Relaxed structures: Ba3Au2Ge4

The outermost plane of Ba on both faces of a (001) film of Ba3Au2Ge4 was replaced by Ca, Sr or La. The film has 9 atoms in its cell. They relaxed, at the in-plane lattice that an earlier step gave it.

A (001) film of Ba3Au2Ge4, about 9 Å thick (on the ordered crystal's own axes), relaxed in PBEsol (our DFT code):
9
Lattice="4.4111 0 0 -2.2055 6.197 0 0 0 19.9796" pbc="T T F"
Ge 0 1.006 6.69
Ba 0 4.614 6.896
Au 2.206 1.914 7.472
Ge 2.206 3.699 9.327
Ba 0 0.884 9.99
Ge 0 4.265 10.653
Au 0 6.051 12.508
Ba 2.206 3.351 13.083
Ge 0 0.762 13.289

A (001) film of Ba3Au2Ge4, about 9 Å thick (on the ordered crystal's own axes), relaxed in r2SCAN (VASP):
9
Lattice="4.4111 0 0 -2.2055 6.197 0 0 0 19.9796" pbc="T T F"
Ge 0 1.045 6.608
Ba 0 4.633 6.803
Au 2.206 1.935 7.421
Ge 2.206 3.689 9.33
Ba 0 0.884 9.99
Ge 0 4.276 10.65
Au 0 6.03 12.559
Ba 2.206 3.332 13.176
Ge 0 0.723 13.372

A (001) film of Ba3Au2Ge4, about 9 Å thick (on the ordered crystal's own axes), relaxed in rev-vdW-DF2 (CP2K):
9
Lattice="4.4111 0 0 -2.2055 6.197 0 0 0 19.9796" pbc="T T F"
Ge 0 0.925 6.525
Ba 0 4.523 6.734
Au 2.206 1.845 7.414
Ge 2.206 3.697 9.298
Ba 0 0.884 9.99
Ge 0 4.268 10.682
Au 0 6.12 12.566
Ba 2.206 3.442 13.245
Ge 0 0.843 13.455

A (001) film of Ba3Au2Ge4, about 9 Å thick (on the ordered crystal's own axes), with Ca for the outermost Ba, relaxed in PBEsol (our DFT code):
9
Lattice="4.4111 0 0 -2.2055 6.197 0 0 0 19.5982" pbc="T T F"
Ge 0 0.957 6.54
Ca 0 4.7 7.18
Au 2.206 1.878 7.293
Ge 2.206 3.659 9.142
Ba 0 0.884 9.799
Ge 0 4.306 10.456
Au 0 6.086 12.305
Ca 2.206 3.265 12.418
Ge 0 0.811 13.058

A (001) film of Ba3Au2Ge4, about 9 Å thick (on the ordered crystal's own axes), with Ca for the outermost Ba, relaxed in r2SCAN (VASP):
9
Lattice="4.4111 0 0 -2.2055 6.197 0 0 0 19.5982" pbc="T T F"
Ge 0 0.981 6.468
Ca 0 4.686 7.105
Au 2.206 1.895 7.244
Ge 2.206 3.647 9.141
Ba 0 0.884 9.799
Ge 0 4.318 10.457
Au 0 6.07 12.354
Ca 2.206 3.278 12.493
Ge 0 0.787 13.13

A (001) film of Ba3Au2Ge4, about 9 Å thick (on the ordered crystal's own axes), with Sr for the outermost Ba, relaxed in PBEsol (our DFT code):
9
Lattice="4.4111 0 0 -2.2055 6.197 0 0 0 19.5982" pbc="T T F"
Ge 0 1.027 6.491
Sr 0 4.661 6.946
Au 2.206 1.931 7.258
Ge 2.206 3.66 9.155
Ba 0 0.884 9.799
Ge 0 4.305 10.443
Au 0 6.034 12.34
Sr 2.206 3.304 12.652
Ge 0 0.741 13.107

A (001) film of Ba3Au2Ge4, about 9 Å thick (on the ordered crystal's own axes), with Sr for the outermost Ba, relaxed in r2SCAN (VASP):
9
Lattice="4.4111 0 0 -2.2055 6.197 0 0 0 19.5982" pbc="T T F"
Ge 0 1.048 6.414
Sr 0 4.661 6.867
Au 2.206 1.941 7.212
Ge 2.206 3.653 9.151
Ba 0 0.884 9.799
Ge 0 4.312 10.447
Au 0 6.023 12.386
Sr 2.206 3.303 12.731
Ge 0 0.72 13.184

A (001) film of Ba3Au2Ge4, about 9 Å thick (on the ordered crystal's own axes), with Sr for the outermost Ba, relaxed in rev-vdW-DF2 (CP2K):
9
Lattice="4.4111 0 0 -2.2055 6.197 0 0 0 19.5982" pbc="T T F"
Ge 0 0.94 6.321
Sr 0 4.569 6.796
Au 2.206 1.866 7.192
Ge 2.206 3.666 9.114
Ba 0 0.884 9.799
Ge 0 4.299 10.484
Au 0 6.099 12.407
Sr 2.206 3.395 12.802
Ge 0 0.828 13.277

A (001) film of Ba3Au2Ge4, about 9 Å thick (on the ordered crystal's own axes), with La for the outermost Ba, relaxed in PBEsol (our DFT code):
9
Lattice="4.4111 0 0 -2.2055 6.197 0 0 0 19.5982" pbc="T T F"
Ge 0 0.698 6.627
La 0 4.63 7.149
Au 2.206 1.764 7.309
Ge 2.206 3.602 9.172
Ba 0 0.884 9.799
Ge 0 4.363 10.426
Au 2.206 0.004 12.289
La 2.206 3.335 12.45
Ge 0 1.07 12.971

A (001) film of Ba3Au2Ge4, about 9 Å thick (on the ordered crystal's own axes), with La for the outermost Ba, relaxed in r2SCAN (VASP):
9
Lattice="4.4111 0 0 -2.2055 6.197 0 0 0 19.5982" pbc="T T F"
Ge 0 0.767 6.55
La 0 4.647 7.085
Au 2.206 1.795 7.257
Ge 2.206 3.594 9.17
Ba 0 0.884 9.799
Ge 0 4.371 10.428
Au 0 6.17 12.341
La 2.206 3.318 12.514
Ge 0 1.001 13.048
